Trigonal Ti3Ta2AlC2 from first principles

This crystal was built from Zr3Ta2AlC2 (P3m1; itself made from TiTaAlC by substitution) by replacing Zr by Ti.

Our DFT code relaxed the cell in r2SCAN, with our DFT code's soft PAW datasets, plane waves to 500 eV, Gaussian smearing of 0.1 eV. That geometry also served for the hybrid HSE06 (our DFT code). A copy was also relaxed with PBEsol (our DFT code) and the machine-learned potential PET-OMat-S.

Computing times, on virtual CPUs of a shared AMD EPYC server
Method | k-points | One run
r2SCAN (our DFT code) | 14×14×3 | 75 s on 1 CPU
r2SCAN (GPAW) | 14×14×3 | not given
PBEsol (our DFT code) | 14×14×3 | 44 s on 1 CPU
TASK (VASP) | 14×14×3 | not given
HSE06 (our DFT code) | 11×11×3 | 74 s on 4 CPUs
PET-OMat-S | n/a | under 1 s on 1 CPU
PBEsol+DMFT (w2dynamics) | 12×12×2 | not given
One run is the wall time to compute the 8-atom cell from scratch, at fixed geometry with those k-points, plus any analysis of its bands, orbitals and charges, which differs between methods. DMFT's k-points and times are for primitive cells, which can have fewer atoms, and one run covers its bands and all the iterations of its loop.

The formation energy's elemental references include diamond-cubic C. HSE06 tends to make a metal's bands too wide and its moments too large, so a GGA is often nearer to measurement. The density of states is a broadened average over interpolated bands, and can be 20% or more from the value at the Fermi level itself.

The crystal is trigonal (P3m1). Its primitive cell in fractional coordinates:
a, b, c = 3.052, 3.052, 14.228 Å; α, β, γ = 90°, 90°, 120°
C 0 0 0.5057
C 0 0 0.9924
Al 0.3333 0.6667 0.7529
Ti 0.6667 0.3333 0.2478
Ti 0.6667 0.3333 0.9127
Ti 0.3333 0.6667 0.0774
Ta 0.3333 0.6667 0.4162
Ta 0.6667 0.3333 0.595

Property | Method and value
Formation energy (eV/atom) | r2SCAN gives −0.598, PBEsol gives −0.546, PET-OMat-S gives −0.528
Volume per atom (Å³) | r2SCAN gives 14.35, PBEsol gives 14.09, PET-OMat-S gives 14.52
Bulk modulus (GPa) | PBEsol gives 167, PET-OMat-S gives 148
Density of states at E_F (states/eV per atom) | r2SCAN gives 0.65, HSE06 gives 0.51, PBEsol gives 0.67
Highest phonon at Γ (cm⁻¹) | PBEsol gives 679, PET-OMat-S gives 645

It has no band gap in r2SCAN, and the states at the Fermi level are mainly Ti d and Ta d. It has none in HSE06 either. Dynamical mean-field theory (PBEsol+DMFT in w2dynamics; U = 3.7 eV and J = 0.57 eV on Ti d) describes the paramagnet at 600 K. Such results depend on U and J. The paramagnet is a Fermi liquid. It has a mass enhancement of 1.1 and no large unscreened d moment.

At 0 K, PBEsol finds no imaginary vibration at the zone centre.